Relaxed structures from a DFT study of interstitial Mo in Nb2O5 (C2/c)

They can include metastable forms and reference structures, such as a clean host or a free molecule. Learned potentials proposed many of the starting structures, and made any amorphous part.

A periodic cell (MoNb20O50, charge +4, net moment 2 μB), relaxed in DD-RSH-CAM:
71
Lattice="6.3972 -7.3394 0.0298 -7.8231 -2.4465 5.3619 -4.9713 -7.3394 -5.4214" pbc="T T T"
O -5.305 -6.73 -4.086
Nb -3.519 -6.135 -4.095
Nb -0.69 -13.439 -4.049
Nb -3.63 -11.022 -4.037
O -1.72 -14.996 -3.376
O -1.743 -10.141 -3.364
O 2.315 -11.977 -2.805
O -4.228 -9.53 -2.814
O -0.692 -7.571 -2.743
O -0.747 -12.477 -2.589
O -7.168 -10.051 -2.599
O -3.232 -11.898 -2.043
O 3.121 -9.411 -2.022
O -3.197 -7.017 -2.024
Nb -7.886 -8.447 -1.547
O 0.345 -5.58 -1.542
Nb -4.234 -13.435 -1.418
O -6.036 -12.817 -1.393
Nb -1.457 -10.938 -1.389
Nb 2.141 -10.946 -1.36
O 0.348 -10.372 -1.412
O -6.076 -7.919 -1.402
Nb -4.287 -8.551 -1.334
Nb -1.618 -6.122 -1.282
Nb 2.269 -6.034 -1.168
O -2.431 -14.306 -0.751
O -8.816 -11.868 -0.731
O -2.45 -9.449 -0.693
O 3.922 -6.987 -0.682
O -2.458 -4.565 -0.672
O -4.893 -14.924 -0.151
O -4.934 -5.141 -0.158
O -4.943 -10.011 -0.123
O 1.445 -7.612 -0.116
O 1.485 -2.688 -0.071
O -7.888 -14.393 0.087
O -1.404 -11.914 0.127
O -1.504 -2.157 0.117
O -7.81 -9.377 0.157
O -1.463 -7.066 0.162
O -10.329 -10.121 0.605
O -3.968 -2.777 0.639
O -3.974 -12.518 0.655
O -3.959 -7.64 0.651
O 2.399 -5.229 0.669
Nb -8.652 -11.229 1.141
Nb -8.657 -5.896 1.214
O -6.799 -11.631 1.269
O -0.399 -9.22 1.332
Nb -2.199 -8.627 1.34
Nb 1.381 -8.604 1.338
O -6.771 -6.795 1.338
Nb -4.861 -6.059 1.329
O -0.405 -4.308 1.294
Nb -2.202 -3.636 1.324
Nb -5.018 -10.994 1.358
Mo -7.47 -8.527 1.865
O -9.373 -7.673 1.872
O -3.21 -10.102 2.015
O -3.183 -5.219 2.008
O -5.73 -9.424 2.483
O 0.748 -7.086 2.549
O -5.675 -4.655 2.567
O -2.21 -7.603 2.807
O -8.613 -5.131 2.791
O -4.687 -7.019 3.394
O -4.666 -2.121 3.357
Nb -2.885 -10.985 4.024
O -1.099 -10.366 4.029
Nb -2.813 -6.128 3.991
Nb -5.708 -3.624 4.013

A periodic cell (MoNb20O50, charge +2, net moment 2 μB), relaxed in DD-RSH-CAM:
71
Lattice="6.3972 -7.3394 0.0298 -7.8231 -2.4465 5.3619 -4.9713 -7.3394 -5.4214" pbc="T T T"
O 1.075 -14.049 -4.063
Nb -0.743 -13.454 -4.067
Nb -3.598 -11.026 -4.059
Nb -3.537 -6.128 -4.077
O -1.739 -14.981 -3.39
O -1.742 -10.116 -3.389
O 2.29 -11.953 -2.807
O -4.216 -9.516 -2.829
O -0.761 -12.465 -2.606
O -7.179 -10.025 -2.604
O -0.733 -7.615 -2.634
O -3.24 -11.881 -2.041
O 3.13 -9.415 -2.019
O -3.246 -6.996 -2.028
Nb -4.242 -13.412 -1.389
O -6.039 -12.81 -1.392
Nb -1.46 -10.94 -1.396
Nb 2.14 -10.932 -1.35
O 0.344 -10.355 -1.406
Nb -7.883 -8.489 -1.45
Nb -4.282 -8.542 -1.351
O -6.071 -7.918 -1.409
O 0.251 -5.454 -1.352
Nb -1.612 -6.089 -1.291
Nb 2.171 -5.984 -1.26
O -2.432 -14.308 -0.736
O -8.831 -11.857 -0.717
O -2.445 -9.437 -0.701
O 3.95 -6.977 -0.681
O -2.484 -4.535 -0.665
O -4.932 -10.033 -0.159
O -4.941 -5.118 -0.158
O -4.898 -14.914 -0.139
O 1.447 -7.573 -0.129
O 1.475 -2.673 -0.09
O -7.883 -14.383 0.07
O -1.431 -11.905 0.111
O -1.504 -2.148 0.107
O -7.805 -9.392 0.169
O -1.496 -7.06 0.157
O -10.329 -10.097 0.628
O -3.973 -7.639 0.648
O -3.978 -2.742 0.643
O -3.956 -12.53 0.653
O 2.428 -5.187 0.701
Nb -8.623 -11.16 1.191
Nb -8.61 -5.955 1.236
O -6.799 -11.649 1.266
Nb -5.002 -11.004 1.332
O -0.378 -9.178 1.342
Nb -2.182 -8.606 1.333
Nb 1.415 -8.551 1.339
O -6.744 -6.723 1.311
Nb -4.885 -6.066 1.323
O -0.401 -4.283 1.318
Nb -2.192 -3.623 1.316
O -9.4 -7.69 1.915
O -3.19 -10.103 1.994
O -3.179 -5.187 1.989
Mo -7.421 -8.521 2.051
O -5.689 -9.506 2.455
O 0.747 -7.061 2.569
O -5.658 -4.609 2.56
O -2.215 -7.587 2.796
O -8.608 -5.12 2.768
O -4.673 -6.968 3.374
O -4.664 -2.099 3.381
Nb -2.911 -10.933 4.028
O -1.099 -10.352 4.03
Nb -2.851 -6.098 4.001
Nb -5.707 -3.613 4.02

A periodic cell (MoNb20O50, charge +3, net moment 1 μB), relaxed in DD-RSH-CAM:
71
Lattice="6.3972 -7.3394 0.0298 -7.8231 -2.4465 5.3619 -4.9713 -7.3394 -5.4214" pbc="T T T"
Nb -0.718 -13.44 -4.056
Nb -3.596 -11.042 -4.058
O -5.338 -6.743 -4.083
Nb -3.542 -6.146 -4.093
O -1.732 -14.995 -3.373
O -1.744 -10.133 -3.376
O 2.258 -11.976 -2.805
O -4.225 -9.539 -2.821
O -0.713 -7.561 -2.729
O -0.755 -12.483 -2.594
O -7.16 -10.041 -2.599
O -3.234 -11.901 -2.045
O 3.11 -9.402 -2.036
O -3.232 -7.032 -2.006
O 0.308 -5.552 -1.555
Nb -7.881 -8.459 -1.534
Nb -4.238 -13.425 -1.381
O -6.033 -12.812 -1.387
Nb -1.472 -10.964 -1.365
Nb 2.12 -10.937 -1.367
O 0.342 -10.361 -1.411
O -6.083 -7.927 -1.394
Nb -4.289 -8.586 -1.333
Nb -1.646 -6.129 -1.288
Nb 2.284 -6.077 -1.251
O -2.428 -14.314 -0.728
O -8.808 -11.859 -0.722
O -2.455 -9.448 -0.684
O 3.92 -6.999 -0.714
O -2.463 -4.56 -0.67
O -4.916 -14.94 -0.155
O -4.915 -5.126 -0.168
O -4.943 -10.023 -0.13
O 1.441 -7.583 -0.114
O 1.488 -2.697 -0.087
O -7.875 -14.394 0.091
O -1.421 -11.926 0.114
O -1.497 -2.148 0.107
O -7.851 -9.343 0.183
O -1.459 -7.071 0.161
O -3.985 -12.531 0.647
O -10.348 -10.127 0.611
O -3.966 -2.754 0.643
O -3.935 -7.638 0.653
O 2.41 -5.224 0.664
Nb -8.639 -11.195 1.19
Nb -8.565 -6.034 1.243
O -6.789 -11.624 1.266
Nb -4.984 -11.053 1.334
O -0.389 -9.209 1.335
Nb -2.193 -8.621 1.344
Nb 1.387 -8.582 1.343
O -6.653 -6.76 1.322
Nb -4.803 -6.044 1.32
O -0.394 -4.296 1.29
Nb -2.179 -3.616 1.31
Mo -7.559 -8.388 1.861
O -9.509 -7.736 1.922
O -3.206 -10.109 2.012
O -3.141 -5.198 2.012
O -5.747 -9.37 2.45
O 0.755 -7.085 2.58
O -5.635 -4.642 2.567
O -2.208 -7.597 2.806
O -8.609 -5.182 2.808
O -4.663 -7.004 3.403
O -4.66 -2.119 3.361
Nb -2.859 -11.016 3.982
O -1.088 -10.372 4.014
Nb -2.824 -6.11 4.012
Nb -5.687 -3.629 4.02

A periodic cell (MoNb20O50, charge +2, net moment 2 μB), relaxed in HSE06:
71
Lattice="6.3972 -7.3394 0.0298 -7.8231 -2.4465 5.3619 -4.9713 -7.3394 -5.4214" pbc="T T T"
Nb -0.741 -13.46 -4.061
Nb -3.602 -11.033 -4.067
O -5.325 -6.75 -4.096
Nb -3.544 -6.134 -4.087
O -1.742 -14.989 -3.398
O -1.745 -10.128 -3.39
O -4.232 -9.507 -2.851
O 2.269 -11.947 -2.83
O -0.746 -12.475 -2.587
O -7.16 -10.03 -2.583
O -0.724 -7.633 -2.601
O -3.24 -11.875 -2.04
O 3.133 -9.405 -2.018
O -3.251 -6.988 -2.027
Nb -4.245 -13.409 -1.398
O -6.039 -12.771 -1.395
Nb -1.459 -10.94 -1.384
Nb 2.136 -10.925 -1.361
O 0.342 -10.318 -1.407
Nb -7.881 -8.482 -1.444
Nb -4.286 -8.537 -1.357
O -6.071 -7.879 -1.409
Nb -1.612 -6.087 -1.282
Nb 2.153 -5.978 -1.275
O 0.246 -5.404 -1.331
O -2.432 -14.301 -0.742
O -8.829 -11.848 -0.723
O -2.448 -9.429 -0.705
O 3.942 -6.966 -0.689
O -2.486 -4.521 -0.669
O -4.916 -14.923 -0.164
O -4.946 -10.046 -0.186
O 1.428 -7.581 -0.153
O -4.952 -5.121 -0.183
O 1.459 -2.681 -0.112
O -7.868 -14.376 0.09
O -1.413 -11.902 0.133
O -1.486 -2.136 0.128
O -7.781 -9.379 0.194
O -1.483 -7.053 0.182
O -10.33 -10.103 0.632
O -3.975 -2.749 0.644
O -3.953 -12.548 0.654
O -3.974 -7.648 0.654
O 2.428 -5.199 0.697
Nb -8.618 -11.163 1.2
O -6.794 -11.689 1.26
Nb -5 -11.017 1.317
O -0.377 -9.217 1.341
Nb -2.178 -8.612 1.342
Nb 1.412 -8.556 1.329
O -6.73 -6.75 1.304
Nb -4.878 -6.063 1.311
Nb -8.609 -5.967 1.254
O -0.402 -4.32 1.321
Nb -2.188 -3.623 1.324
O -9.413 -7.702 1.917
O -3.19 -10.114 1.987
O -3.172 -5.193 1.988
Mo -7.431 -8.515 2.084
O -5.691 -9.509 2.432
O 0.729 -7.053 2.545
O -5.669 -4.599 2.541
O -2.198 -7.595 2.819
O -8.587 -5.125 2.8
O -4.675 -6.961 3.376
O -4.663 -2.088 3.381
Nb -2.904 -10.926 4.034
O -1.095 -10.311 4.032
Nb -2.846 -6.093 4.009
Nb -5.706 -3.605 4.015

A periodic cell (MoNb20O50, charge +5, net moment 1 μB), relaxed in HSE06:
71
Lattice="6.3972 -7.3394 0.0298 -7.8231 -2.4465 5.3619 -4.9713 -7.3394 -5.4214" pbc="T T T"
Nb -3.601 -6.163 -4.178
O 0.994 -14.141 -4.109
Nb -0.763 -13.504 -4.076
Nb -3.399 -10.776 -4.014
O -1.78 -15.047 -3.389
O -1.728 -10.082 -3.445
O 2.146 -11.979 -2.938
O -4.326 -9.497 -2.875
O -0.812 -12.481 -2.626
O -7.149 -10.035 -2.615
O -0.742 -7.577 -2.616
O 3.134 -9.462 -2.053
O -3.241 -7.004 -2.102
O -3.269 -11.859 -2.01
Mo -1.583 -6.02 -1.657
Nb 2.08 -10.976 -1.475
O -6.038 -12.778 -1.396
Nb -1.448 -10.967 -1.364
O 0.338 -10.313 -1.422
Nb -7.816 -8.418 -1.421
O -6.029 -7.834 -1.373
Nb -4.252 -8.509 -1.346
Nb -4.253 -13.291 -1.224
O 0.343 -5.577 -1.202
O -2.38 -4.646 -0.869
O -8.858 -11.885 -0.786
O -2.453 -14.297 -0.723
O -2.435 -9.419 -0.732
O 3.861 -7.017 -0.707
O -4.966 -14.966 -0.264
O -4.893 -5.157 -0.258
O -4.927 -10.03 -0.164
O 1.427 -2.713 -0.206
O -8.023 -14.428 0.044
O 1.391 -7.584 0.013
O -1.446 -11.935 0.133
O -7.859 -9.467 0.05
O -1.376 -6.983 0.134
O -1.47 -2.24 0.088
O -3.975 -12.578 0.612
O -10.371 -10.118 0.579
O -3.902 -7.654 0.613
O -3.934 -2.873 0.593
O 2.154 -5.255 0.722
Nb 0.212 -6.227 0.763
O -6.769 -11.691 1.247
Nb -8.507 -10.92 1.199
Nb -5.005 -11.036 1.309
O -0.334 -9.196 1.328
Nb -2.226 -8.65 1.323
O -6.717 -6.774 1.314
Nb -8.47 -6.127 1.262
Nb -4.917 -6.091 1.252
O -0.314 -4.44 1.32
Nb -2.163 -3.647 1.347
Nb 1.497 -8.863 1.483
O -9.562 -7.687 1.892
O -3.131 -5.204 1.937
O -3.183 -10.128 2.005
O 0.66 -6.958 2.449
O -5.709 -9.511 2.468
O -5.623 -4.571 2.461
O -2.19 -7.58 2.749
O -8.582 -5.172 2.763
O -4.671 -6.985 3.275
O -4.692 -2.06 3.332
Nb -5.539 -8.524 3.915
Nb -2.873 -11.031 3.988
O -1.103 -10.361 4.007
Nb -2.892 -6.072 4.009
Nb -5.705 -3.672 3.998

A periodic cell (MoNb20O50, charge +5, atomic moments summing to 0.9 μB), relaxed in r2SCAN:
71
Lattice="6.3972 -7.3394 0.0298 -7.8231 -2.4465 5.3619 -4.9713 -7.3394 -5.4214" pbc="T T T"
Nb -0.714 -13.624 -4.197
Nb -3.563 -11.172 -4.038
O -5.334 -6.897 -4.033
Nb -3.523 -6.173 -4.045
O -1.721 -15.076 -3.394
O -1.72 -10.184 -3.383
O -4.245 -9.527 -2.918
O 2.16 -11.985 -2.798
O -7.003 -10.106 -2.507
O -0.644 -12.568 -2.443
O -0.743 -7.687 -2.416
O -3.184 -11.848 -2.024
O 3.2 -9.407 -2
O -3.268 -6.994 -1.961
Nb -1.491 -10.692 -1.462
Nb -4.21 -13.41 -1.35
Nb -7.981 -8.811 -1.421
Nb -4.251 -8.591 -1.399
O -6.097 -7.793 -1.377
O 0.312 -5.349 -1.372
O -5.956 -12.668 -1.312
Nb 2.225 -10.905 -1.327
O 0.35 -10.289 -1.306
Nb -1.468 -6.146 -1.268
Nb 2.051 -6.095 -1.322
Nb -6.598 -6.002 -0.789
O -2.168 -14.294 -0.722
O -8.826 -11.86 -0.682
O -2.478 -4.548 -0.655
O -2.476 -9.32 -0.61
O 3.963 -6.962 -0.64
O -4.806 -14.951 -0.168
O -4.963 -10.027 -0.194
O 1.408 -7.65 -0.211
O -4.981 -5.23 -0.159
O 1.414 -2.794 -0.153
O -1.379 -11.958 0.055
O -1.436 -2.173 0.204
O -7.787 -14.375 0.285
O -7.786 -9.487 0.256
O -1.472 -7.054 0.305
O -3.863 -12.586 0.71
O -10.334 -10.167 0.697
O 2.448 -5.303 0.706
O -3.953 -2.829 0.714
O -4.018 -7.608 0.833
O -6.722 -6.715 1.197
Nb -8.503 -11.017 1.346
Nb 1.425 -8.606 1.348
O -0.368 -4.507 1.343
Nb -2.128 -3.731 1.327
O -6.726 -11.774 1.358
Nb -4.965 -11.005 1.353
O -0.349 -9.358 1.411
Nb -8.655 -6.166 1.438
Nb -2.077 -8.598 1.493
Mo -4.812 -6.217 1.639
O -3.146 -10.139 2.04
O -9.551 -7.728 2.047
O -3.151 -5.256 2.082
O -5.682 -9.485 2.481
O -5.675 -4.644 2.503
O 0.766 -7.076 2.553
O -8.457 -5.171 2.929
O -2.113 -7.606 3.017
O -4.702 -2.131 3.409
O -4.638 -6.966 3.454
Nb -2.798 -10.967 4.06
O -1.049 -10.208 4.113
Nb -5.739 -3.766 4.113
Nb -2.772 -6.055 4.176

A periodic cell (MoNb20O50, charge +5, net moment 1 μB), relaxed in DD-RSH-CAM:
71
Lattice="6.3972 -7.3394 0.0298 -7.8231 -2.4465 5.3619 -4.9713 -7.3394 -5.4214" pbc="T T T"
Nb -3.587 -6.155 -4.166
O 1.002 -14.107 -4.104
Nb -0.757 -13.504 -4.082
Nb -3.395 -10.771 -4.004
O -1.778 -15.04 -3.38
O -1.734 -10.071 -3.442
O 2.159 -11.988 -2.914
O -4.31 -9.509 -2.848
O -0.83 -12.475 -2.652
O -7.156 -10.027 -2.642
O -0.753 -7.566 -2.647
O 3.129 -9.473 -2.062
O -3.234 -7.015 -2.102
O -3.273 -11.867 -2.006
Mo -1.578 -6.031 -1.652
Nb 2.079 -10.983 -1.468
O -6.043 -12.816 -1.386
Nb -1.461 -10.974 -1.372
O 0.334 -10.356 -1.43
Nb -7.82 -8.42 -1.431
O -6.03 -7.87 -1.372
Nb -4.248 -8.512 -1.335
Nb -4.256 -13.299 -1.219
O 0.348 -5.606 -1.195
O -2.375 -4.666 -0.88
O -8.86 -11.899 -0.782
O -2.454 -14.305 -0.721
O -2.429 -9.423 -0.723
O 3.859 -7.031 -0.702
O -4.946 -14.955 -0.235
O -4.873 -5.147 -0.233
O 1.439 -2.692 -0.178
O -4.908 -10.017 -0.142
O -8.044 -14.441 0.024
O -7.88 -9.48 0.019
O 1.404 -7.567 0.036
O -1.464 -11.944 0.109
O -1.362 -6.972 0.136
O -1.486 -2.26 0.061
O -3.979 -12.565 0.599
O -10.372 -10.105 0.569
O -3.892 -7.643 0.606
O -3.939 -2.859 0.593
O 2.137 -5.238 0.721
Nb 0.219 -6.22 0.772
O -6.765 -11.647 1.243
Nb -8.512 -10.916 1.188
Nb -4.998 -11.027 1.314
O -0.331 -9.169 1.334
Nb -2.225 -8.643 1.323
O -6.717 -6.733 1.304
Nb -8.476 -6.127 1.251
Nb -4.912 -6.086 1.263
O -0.319 -4.431 1.316
Nb -2.174 -3.641 1.338
Nb 1.496 -8.85 1.483
O -9.555 -7.681 1.901
O -3.133 -5.192 1.943
O -3.179 -10.114 2.012
O -5.694 -9.517 2.486
O 0.662 -6.943 2.456
O -5.61 -4.584 2.486
O -2.201 -7.572 2.733
O -8.602 -5.163 2.734
O -4.671 -7.001 3.269
O -4.696 -2.065 3.315
Nb -5.532 -8.537 3.923
Nb -2.878 -11.044 3.973
O -1.108 -10.402 4.007
Nb -2.9 -6.083 4.003
Nb -5.706 -3.677 4.005

A periodic cell (MoNb20O50, charge +5, atomic moments summing to 0.9 μB), relaxed in r2SCAN:
71
Lattice="6.3972 -7.3394 0.0298 -7.8231 -2.4465 5.3619 -4.9713 -7.3394 -5.4214" pbc="T T T"
Nb -3.632 -6.178 -4.207
Nb -0.771 -13.497 -4.073
O -5.418 -6.9 -4.145
Nb -3.388 -10.77 -4.027
O -1.79 -15.062 -3.403
O -1.694 -10.101 -3.434
O 2.116 -11.971 -3.013
O -4.364 -9.463 -2.949
O -0.768 -12.494 -2.553
O -7.133 -10.043 -2.54
O -0.721 -7.585 -2.529
O -3.245 -6.978 -2.108
O -3.252 -11.832 -2.025
O 3.15 -9.438 -2.042
Mo -1.589 -6.013 -1.665
Nb 2.083 -10.978 -1.489
O -6.033 -12.674 -1.416
O 0.352 -10.215 -1.408
Nb -4.269 -8.508 -1.358
Nb -7.805 -8.406 -1.412
O -6.029 -7.728 -1.372
Nb -1.422 -10.966 -1.346
Nb -4.251 -13.291 -1.234
O 0.322 -5.516 -1.226
O -2.382 -4.62 -0.852
O -8.854 -11.846 -0.786
O -2.449 -14.27 -0.712
O -2.446 -9.406 -0.742
O 3.866 -6.986 -0.715
O -5.005 -14.983 -0.342
O -4.929 -5.18 -0.333
O 1.398 -2.75 -0.284
O -4.965 -10.058 -0.234
O 1.379 -7.614 -0.063
O -7.988 -14.404 0.107
O -7.81 -9.434 0.128
O -1.429 -7.01 0.123
O -1.405 -11.924 0.21
O -1.435 -2.205 0.163
O -3.961 -12.609 0.642
O -10.363 -10.158 0.598
O -3.921 -7.686 0.627
O -3.924 -2.909 0.579
O 2.175 -5.278 0.715
Nb 0.189 -6.243 0.756
O -6.776 -11.807 1.247
Nb -8.485 -10.912 1.224
Nb -4.934 -6.094 1.238
Nb -5.024 -11.054 1.3
O -0.35 -9.273 1.31
Nb -2.224 -8.665 1.331
O -6.712 -6.884 1.344
Nb -8.451 -6.136 1.291
O -0.301 -4.444 1.346
Nb -2.145 -3.647 1.363
Nb 1.491 -8.866 1.464
O -9.584 -7.712 1.882
O -3.13 -5.236 1.929
O -3.197 -10.168 1.999
O -5.754 -9.51 2.408
O 0.646 -6.992 2.445
O -5.647 -4.543 2.385
O -2.163 -7.585 2.8
O -8.538 -5.194 2.85
O -4.669 -6.945 3.284
O -4.684 -2.044 3.356
Nb -5.557 -8.509 3.893
Nb -2.855 -11.009 4.007
O -1.094 -10.248 4.007
Nb -2.867 -6.057 4.013
Nb -5.713 -3.663 3.987

A periodic cell (MoNb20O50, charge +1, atomic moments summing to 0.9 μB), relaxed in r2SCAN:
71
Lattice="6.3972 -7.3394 0.0298 -7.8231 -2.4465 5.3619 -4.9713 -7.3394 -5.4214" pbc="T T T"
Nb -3.522 -11.021 -4.078
Nb -0.732 -13.494 -4.014
O -5.321 -6.869 -4.024
Nb -3.529 -6.23 -3.972
O -1.734 -15.04 -3.381
O -1.736 -10.128 -3.373
O 2.101 -11.842 -2.945
O -4.247 -9.478 -2.918
O -0.706 -12.503 -2.476
O -7.085 -10.066 -2.533
O -0.714 -7.588 -2.463
O -3.202 -11.825 -2.037
O 3.153 -9.41 -1.965
O -3.234 -6.956 -2.008
Nb -4.102 -13.424 -1.41
O -5.976 -12.644 -1.417
Nb -7.795 -8.553 -1.376
Nb -4.24 -8.543 -1.354
O -6.021 -7.808 -1.356
Nb -1.413 -10.961 -1.322
O 0.378 -10.224 -1.309
Nb 2.164 -6.053 -1.325
Nb -1.396 -6.049 -1.307
O 0.367 -5.315 -1.305
Nb 2.157 -10.918 -1.249
O -8.845 -11.839 -0.751
O -2.391 -14.311 -0.714
O -2.431 -9.408 -0.691
O -2.45 -4.513 -0.696
O 3.967 -6.944 -0.647
O -4.949 -15.03 -0.233
O -4.967 -10.099 -0.243
O 1.44 -7.613 -0.176
O -4.963 -5.196 -0.245
O 1.449 -2.722 -0.205
O -1.479 -11.944 0.218
O -7.828 -9.488 0.191
O -1.425 -7.038 0.224
O -1.427 -2.153 0.198
O -7.77 -14.346 0.259
Mo -5.954 -13.379 0.559
O -10.383 -10.175 0.646
O -3.959 -12.68 0.714
O -3.939 -7.717 0.692
O 2.481 -5.233 0.722
O -3.946 -2.816 0.677
O -6.738 -6.904 1.321
Nb -4.957 -6.173 1.307
Nb -2.103 -3.706 1.347
O -6.862 -11.778 1.363
Nb -8.63 -10.976 1.351
Nb -4.959 -10.972 1.358
O -0.351 -9.346 1.356
Nb -2.121 -8.591 1.379
Nb 1.424 -8.586 1.362
Nb -8.506 -6.166 1.363
O -0.332 -4.43 1.359
O -3.146 -10.141 2.017
O -9.574 -7.695 1.986
O -3.161 -5.246 1.977
O -5.693 -4.608 2.438
O -5.724 -9.477 2.503
O 0.694 -7.071 2.479
O -2.116 -7.609 2.918
O -8.521 -5.169 2.886
O -4.659 -6.961 3.373
O -4.644 -2.084 3.378
Nb -2.863 -6.009 3.983
Nb -5.677 -3.635 3.971
Nb -2.84 -10.945 4.054
O -1.063 -10.233 4.062
